Relaxed structures: WMoSSe3

A uniaxial stress strained WMoSSe3 along [010]. Positive strain is tensile. Indices refer to the conventional cell of the ordered crystal (Pm). The atoms and the rest of the lattice relaxed, so that the only stress is the imposed one.

WMoSSe3 (Pm), -1.6% uniaxial strain along [010], relaxed in r2SCAN+D3(BJ) (VASP):
{"group": "Pm", "cell": {"a": 5.677, "b": 3.215, "c": 12.933, "beta": 90.02}, "sites": [["Mo", "1a", 0.3298, 0, 0.7522], ["Mo", "1a", 0.6636, 0, 0.2521], ["S", "1a", 0.3333, 0, 0.3697], ["S", "1b", 0.1659, 0.5, 0.8698], ["Se", "1a", 0.3325, 0, 0.1207], ["Se", "1a", 0.6655, 0, 0.6234], ["Se", "1a", 0.6666, 0, 0.8818], ["Se", "1b", 0.1675, 0.5, 0.6202], ["Se", "1b", 0.8337, 0.5, 0.3821], ["Se", "1b", 0.8345, 0.5, 0.1231], ["W", "1b", 0.168, 0.5, 0.2525], ["W", "1b", 0.8392, 0.5, 0.7523]]}

WMoSSe3 (Pm), -1.6% uniaxial strain along [010], relaxed in rev-vdW-DF2 (VASP):
{"group": "Pm", "cell": {"a": 5.677, "b": 3.217, "c": 12.954, "beta": 90.04}, "sites": [["Mo", "1a", 0.3299, 0, 0.7524], ["Mo", "1a", 0.6635, 0, 0.2521], ["S", "1a", 0.3338, 0, 0.3709], ["S", "1b", 0.1661, 0.5, 0.8709], ["Se", "1a", 0.3326, 0, 0.1193], ["Se", "1a", 0.6649, 0, 0.6219], ["Se", "1a", 0.6663, 0, 0.8833], ["Se", "1b", 0.1677, 0.5, 0.6189], ["Se", "1b", 0.8335, 0.5, 0.3836], ["Se", "1b", 0.8344, 0.5, 0.1218], ["W", "1b", 0.1682, 0.5, 0.2527], ["W", "1b", 0.839, 0.5, 0.7523]]}

WMoSSe3 (Pm), -0.8% uniaxial strain along [010], relaxed in r2SCAN+D3(BJ) (VASP):
{"group": "Pm", "cell": {"a": 5.667, "b": 3.241, "c": 12.917, "beta": 90.02}, "sites": [["Mo", "1a", 0.33, 0, 0.7522], ["Mo", "1a", 0.6633, 0, 0.2521], ["S", "1a", 0.3325, 0, 0.3695], ["S", "1b", 0.1666, 0.5, 0.8697], ["Se", "1a", 0.3317, 0, 0.1207], ["Se", "1a", 0.6662, 0, 0.6236], ["Se", "1a", 0.6674, 0, 0.8818], ["Se", "1b", 0.1682, 0.5, 0.6204], ["Se", "1b", 0.833, 0.5, 0.382], ["Se", "1b", 0.8339, 0.5, 0.1233], ["W", "1b", 0.1679, 0.5, 0.2525], ["W", "1b", 0.8393, 0.5, 0.7523]]}

WMoSSe3 (Pm), -0.8% uniaxial strain along [010], relaxed in rev-vdW-DF2 (VASP):
{"group": "Pm", "cell": {"a": 5.668, "b": 3.243, "c": 12.935, "beta": 90.04}, "sites": [["Mo", "1a", 0.3301, 0, 0.7524], ["Mo", "1a", 0.6633, 0, 0.2521], ["S", "1a", 0.333, 0, 0.3707], ["S", "1b", 0.1669, 0.5, 0.8707], ["Se", "1a", 0.3319, 0, 0.1193], ["Se", "1a", 0.6656, 0, 0.6221], ["Se", "1a", 0.6671, 0, 0.8833], ["Se", "1b", 0.1684, 0.5, 0.619], ["Se", "1b", 0.8328, 0.5, 0.3835], ["Se", "1b", 0.8337, 0.5, 0.1219], ["W", "1b", 0.1682, 0.5, 0.2527], ["W", "1b", 0.8391, 0.5, 0.7523]]}

WMoSSe3 (Pm), +0.8% uniaxial strain along [010], relaxed in r2SCAN+D3(BJ) (VASP):
{"group": "Pm", "cell": {"a": 5.647, "b": 3.294, "c": 12.884, "beta": 90.03}, "sites": [["Mo", "1a", 0.3305, 0, 0.7522], ["Mo", "1a", 0.6627, 0, 0.2521], ["S", "1a", 0.3307, 0, 0.3693], ["S", "1b", 0.1683, 0.5, 0.8694], ["Se", "1a", 0.3299, 0, 0.1209], ["Se", "1a", 0.6679, 0, 0.6238], ["Se", "1a", 0.6692, 0, 0.8816], ["Se", "1b", 0.1698, 0.5, 0.6206], ["Se", "1b", 0.8314, 0.5, 0.3818], ["Se", "1b", 0.8322, 0.5, 0.1235], ["W", "1b", 0.1675, 0.5, 0.2525], ["W", "1b", 0.8398, 0.5, 0.7523]]}

WMoSSe3 (Pm), +0.8% uniaxial strain along [010], relaxed in rev-vdW-DF2 (VASP):
{"group": "Pm", "cell": {"a": 5.65, "b": 3.295, "c": 12.899, "beta": 90.05}, "sites": [["Mo", "1a", 0.3303, 0, 0.7524], ["Mo", "1a", 0.6629, 0, 0.2521], ["S", "1a", 0.3315, 0, 0.3705], ["S", "1b", 0.1683, 0.5, 0.8705], ["Se", "1a", 0.3303, 0, 0.1195], ["Se", "1a", 0.6671, 0, 0.6223], ["Se", "1a", 0.6687, 0, 0.8831], ["Se", "1b", 0.1698, 0.5, 0.6192], ["Se", "1b", 0.8314, 0.5, 0.3832], ["Se", "1b", 0.8322, 0.5, 0.1222], ["W", "1b", 0.1681, 0.5, 0.2527], ["W", "1b", 0.8393, 0.5, 0.7523]]}

WMoSSe3 (Pm), +1.6% uniaxial strain along [010], relaxed in r2SCAN+D3(BJ) (VASP):
{"group": "Pm", "cell": {"a": 5.637, "b": 3.32, "c": 12.866, "beta": 90.03}, "sites": [["Mo", "1a", 0.331, 0, 0.7522], ["Mo", "1a", 0.6621, 0, 0.2521], ["S", "1a", 0.3295, 0, 0.3691], ["S", "1b", 0.1694, 0.5, 0.8693], ["Se", "1a", 0.3288, 0, 0.121], ["Se", "1a", 0.669, 0, 0.6239], ["Se", "1a", 0.6704, 0, 0.8815], ["Se", "1b", 0.1709, 0.5, 0.6207], ["Se", "1b", 0.8303, 0.5, 0.3817], ["Se", "1b", 0.8312, 0.5, 0.1237], ["W", "1b", 0.1671, 0.5, 0.2525], ["W", "1b", 0.8403, 0.5, 0.7523]]}

WMoSSe3 (Pm), +1.6% uniaxial strain along [010], relaxed in rev-vdW-DF2 (VASP):
{"group": "Pm", "cell": {"a": 5.64, "b": 3.321, "c": 12.88, "beta": 90.04}, "sites": [["Mo", "1a", 0.3314, 0, 0.7524], ["Mo", "1a", 0.6618, 0, 0.2521], ["S", "1a", 0.3296, 0, 0.3703], ["S", "1b", 0.17, 0.5, 0.8704], ["Se", "1a", 0.3286, 0, 0.1195], ["Se", "1a", 0.6689, 0, 0.6224], ["Se", "1a", 0.6704, 0, 0.883], ["Se", "1b", 0.1715, 0.5, 0.6193], ["Se", "1b", 0.8297, 0.5, 0.3832], ["Se", "1b", 0.8306, 0.5, 0.1223], ["W", "1b", 0.1671, 0.5, 0.2527], ["W", "1b", 0.8403, 0.5, 0.7523]]}

WMoSSe3 (Pm), +1.6% uniaxial strain along [010], other dimensions held, relaxed in r2SCAN+D3(BJ) (VASP):
{"group": "Pm", "cell": {"a": 5.657, "b": 3.32, "c": 12.898, "beta": 90.03}, "sites": [["Mo", "1a", 0.3307, 0, 0.7522], ["Mo", "1a", 0.6624, 0, 0.2521], ["S", "1a", 0.33, 0, 0.3687], ["S", "1b", 0.1689, 0.5, 0.8689], ["Se", "1a", 0.3292, 0, 0.1214], ["Se", "1a", 0.6686, 0, 0.6244], ["Se", "1a", 0.6699, 0, 0.8811], ["Se", "1b", 0.1703, 0.5, 0.6211], ["Se", "1b", 0.8308, 0.5, 0.3813], ["Se", "1b", 0.8316, 0.5, 0.1241], ["W", "1b", 0.1674, 0.5, 0.2525], ["W", "1b", 0.8401, 0.5, 0.7523]]}

WMoSSe3 (Pm), +1.6% uniaxial strain along [010], other dimensions held, relaxed in rev-vdW-DF2 (VASP):
{"group": "Pm", "cell": {"a": 5.659, "b": 3.321, "c": 12.916, "beta": 90.05}, "sites": [["Mo", "1a", 0.3308, 0, 0.7524], ["Mo", "1a", 0.6623, 0, 0.2521], ["S", "1a", 0.3304, 0, 0.3699], ["S", "1b", 0.1692, 0.5, 0.8699], ["Se", "1a", 0.3293, 0, 0.12], ["Se", "1a", 0.6682, 0, 0.6229], ["Se", "1a", 0.6697, 0, 0.8825], ["Se", "1b", 0.1707, 0.5, 0.6198], ["Se", "1b", 0.8305, 0.5, 0.3827], ["Se", "1b", 0.8314, 0.5, 0.1228], ["W", "1b", 0.1676, 0.5, 0.2527], ["W", "1b", 0.8399, 0.5, 0.7523]]}
